Rb3MoO3F3 (R3)

This crystal was built from Na3MoO3F3 (R3) by replacing Na by Rb.

r2SCAN: meta-GGA DFT (our DFT code), gave the structure
HSE06: hybrid DFT (our DFT code), at the r2SCAN geometry
PBEsol: plane-wave DFT (our DFT code), relaxed for itself
MACE-MPA-0: machine-learned potential, relaxed for itself

Computing times, on virtual CPUs of a shared AMD EPYC server
Method | k-points | One run
r2SCAN (our DFT code) | 5×5×5 | 50 s on 1 CPU
PBEsol (our DFT code) | 5×5×5 | 42 s on 1 CPU
r2SCAN (our DFT code, second run) | 5×5×5 | 22 s on 1 CPU
MVS (VASP) | 5×5×5 | not given
PBE0-1/3 (VASP) | 3×3×3 | not given
HSE06 (our DFT code) | 3×3×3 | 40 s on 1 CPU
HSE06+BSE (VASP) | 4×4×4 | not given
MACE-MPA-0 | n/a | under 1 s on 1 CPU
One run is the wall time to compute the 10-atom cell from scratch, at fixed geometry with those k-points, plus any analysis of its bands, orbitals and charges, which differs between methods. The time of a method with +BSE in its name includes its semilocal bands and screening, but not the run whose gap it borrows.

The crystal is trigonal (R3). Its primitive cell in extended XYZ format, in Å:
10
Lattice="0 3.7413 -5.2179 3.24 -1.8706 -5.2179 -3.24 -1.8706 -5.2179" pbc="T T T"
O -1.128 -1.116 -3.359
O 1.531 -0.419 -3.359
O -0.403 1.535 -3.359
F -1.471 0.341 -5.586
F 0.44 -1.444 -5.586
F 1.031 1.103 -5.586
Rb 0 0 -0.258
Rb 0 0 -12.099
Rb 0 0 -8.023
Mo 0 0 -4.115

Rb has 3 F at 2.67 to 2.87 and 3 O at 2.81 to 3.08 Å; Mo has 3 F at 2.11 and 3 O at 1.76 Å.

At 0 K, r2SCAN finds no imaginary vibration at the zone centre.

Property | r2SCAN | HSE06 | PBEsol | MACE-MPA-0
Band gap (eV) | 4.43 | 5.57 | 4.02 | n/a
Formation energy (eV/atom) | −2.660 | n/a | −2.482 | n/a
Volume per atom (Å³) | 18.97 | n/a | 18.81 | 20.51
Mean static permittivity | 6.9 | n/a | 7.6 | n/a
Bulk modulus (GPa) | n/a | n/a | 32 | 28
Harmonic-mean electron mass (m_e) | 2.943 | n/a | 2.662 | n/a

In r2SCAN the gap is direct; the valence edge is mainly O p. PBE0-1/3 typically makes a semiconductor's gap 1.1 eV too wide. The hybrid PBE0-1/3 in the program VASP disagrees on the band gap, giving 7.11 eV. LDA in the program GPAW disagrees on the volume per atom, giving 17.29 Å³. Excitons were added by the Bethe-Salpeter equation (HSE06+BSE, in VASP), on PBEsol bands moved rigidly to the gap of HSE06. In tests, such excitons' binding energies lay up to 35% above those of published calculations. The ions are held still. In a polar crystal their screening weakens the real binding, at times severalfold if it is well under 1 eV. HSE06's gap is often 1 to 3 eV too narrow in a wide-gap crystal, and about 1 eV in a thin film, which puts the excitons too low by as much, and an index up to 15% too high. In HSE06+BSE, the lowest direct exciton's binding energy is 3.36 eV and the lowest bright exciton's energy is 3.65 eV. The binding energy counts from the smallest direct gap, and that exciton is dark or weak.